Computed properties of LaYBr6 (P-6)

LaYBr6 was built from LaCl3 (P63/m) by replacing 50% of the La by Y in an ordered pattern, then replacing Cl by Br.

The geometry is from PBEsol (VASP, 450 eV cutoff) under symmetry constraints. Single-point runs followed with the hybrid HSE06 (PySCF). Values from the machine-learned potential MACE-MPA-0 follow a separate relaxation.

Computing times, on virtual CPUs of a shared server
Method | k-points | One run
PBEsol (VASP) | 4×4×6 | not given
r2SCAN (Quantum ESPRESSO) | 4×4×6 | 3.9 min on 6 CPUs
HSE06 (PySCF) | 2×2×3 | not given
G0W0@PBE (VASP) | 2×2×3 | not given
MACE-MPA-0 | n/a | under 1 s on 1 CPU
One run is the wall time to compute the 8-atom cell from scratch, at fixed geometry with those k-points, plus any analysis of its bands, orbitals and charges, which differs between methods.

A machine-learned potential finds that this structure, once disturbed, distorts and gains at least 8 meV per atom. The formation energy's elemental references include the Br2 molecule.

The crystal is hexagonal (P-6). Its primitive cell in JSON:
{"lattice_angstrom": [[7.929, 0.0, 0.0], [-3.9645, 6.8667, 0.0], [0.0, 0.0, 4.2538]], "species": ["Br", "Br", "Br", "Br", "Br", "Br", "Y", "La"], "fractional": [[0.6204, 0.7022, 0.75], [0.9052, 0.6034, 0.25], [0.3966, 0.3018, 0.25], [0.0818, 0.3796, 0.75], [0.2978, 0.9182, 0.75], [0.6982, 0.0948, 0.25], [0.6667, 0.3333, 0.75], [0.3333, 0.6667, 0.25]]}

Property | PBEsol | HSE06 | MACE-MPA-0
Band gap (eV) | 3.13 | 4.32 | n/a
Formation energy (eV/atom) | −2.111 | n/a | −2.105
Volume per atom (Å³) | 28.95 | n/a | 33.31
Harmonic-mean electron mass (m_e) | 1.473 | n/a | n/a

In PBEsol the gap is direct; the valence edge is mainly Br p. In Quantum ESPRESSO, PBEsol gives a harmonic-mean electron mass of 1.644 m_e. PBE in the program GPAW disagrees on the harmonic-mean electron mass, giving 1.913 m_e.

At 0 K, MACE-MPA-0 finds it unstable against strain.